Computed properties of Mg4ZnCd2O7 (Cm)

This crystal was built from Mg4Zn3O7 (C2/m; itself made from MgO by substitution) by replacing 66.7% of the Zn by Cd in an ordered pattern.

How was it computed?
The geometry is from r2SCAN (our DFT code, 500 eV cutoff) under symmetry constraints. Single-point runs followed with the hybrid HSE03 (our DFT code). Values from PBE (our DFT code) follow a separate relaxation.

Computing times, on virtual CPUs of a shared Intel Xeon (Granite Rapids) server
Method | k-points | One run
r2SCAN (our DFT code) | 6×6×4 | 3.5 min on 1 CPU
r2SCAN (VASP) | 6×6×4 | not given
PBE (our DFT code) | 6×6×4 | 2.8 min on 1 CPU
r2SCAN+rVV10 (our DFT code) | 6×6×4 | 1.8 min on 1 CPU
HSE03 (our DFT code) | 4×4×2 | 2.7 min on 2 CPUs
One run is the wall time to compute the 14-atom cell from scratch, at fixed geometry with those k-points, plus any analysis of its bands, orbitals and charges, which differs between methods.

Where are the atoms?
The crystal is monoclinic (Cm). Its primitive cell in fractional coordinates:
a, b, c = 5.411, 5.411, 6.872 Å; α, β, γ = 97.06°, 97.06°, 47.95°
O 0.0939 0.0939 0.2012
O 0.7667 0.7667 0.3697
O 0.4961 0.4961 0.4966
O 0.2265 0.2265 0.6579
O 0.9236 0.9236 0.7833
O 0.629 0.629 0.9129
O 0.371 0.371 0.0852
Mg 0.2874 0.2874 0.36
Mg 0.7136 0.7136 0.6486
Mg 0.4271 0.4271 0.7885
Mg 0.5747 0.5747 0.2079
Cd 0.0025 0.0025 0.4929
Cd 0.8524 0.8524 0.0764
Zn 0.1356 0.1356 0.9187

What is known of its stability?
At 0 K, the machine-learned potential SevenNet-l3i5 finds no imaginary vibration in a supercell of 56 atoms. Its r2SCAN energy of mixing from Mg4Zn3O7 and Mg4Cd3O7 in the C2/m structure is +19 meV/atom.

What does the calculation predict?
Property | r2SCAN | HSE03 | PBE
Band gap (eV) | 1.87 | 2.52 | 1.13
Formation energy (eV/atom) | −2.199 | n/a | −1.937
Volume per atom (Å³) | 10.57 | n/a | 10.97
Harmonic-mean electron mass (m_e) | 0.279 | n/a | 0.237

In r2SCAN the gap is indirect; the valence edge is mainly O p; the conduction edge is mainly O s and Cd s.